Relaxed structures: MoSn2S3Se3

In MoSn2S3Se3, every Mo atom was replaced by W or Re. Each began in the structure of MoSn2S3Se3, and the atoms and the lattice relaxed within its symmetry.

MoSn2S3Se3 (P3m1), unstable to distortion according to a learned potential, relaxed in rev-vdW-DF2 (VASP):
{"group": "P3m1", "cell": {"a": 3.63, "c": 17.857}, "sites": [["Mo", "1a", 0, 0, 0.33], ["S", "1b", "1/3", "2/3", 0.7437], ["S", "1c", "2/3", "1/3", 0.2561], ["S", "1c", "2/3", "1/3", 0.575], ["Se", "1b", "1/3", "2/3", 0.0997], ["Se", "1b", "1/3", "2/3", 0.418], ["Se", "1c", "2/3", "1/3", 0.9121], ["Sn", "1a", 0, 0, 0.006], ["Sn", "1a", 0, 0, 0.6594]]}
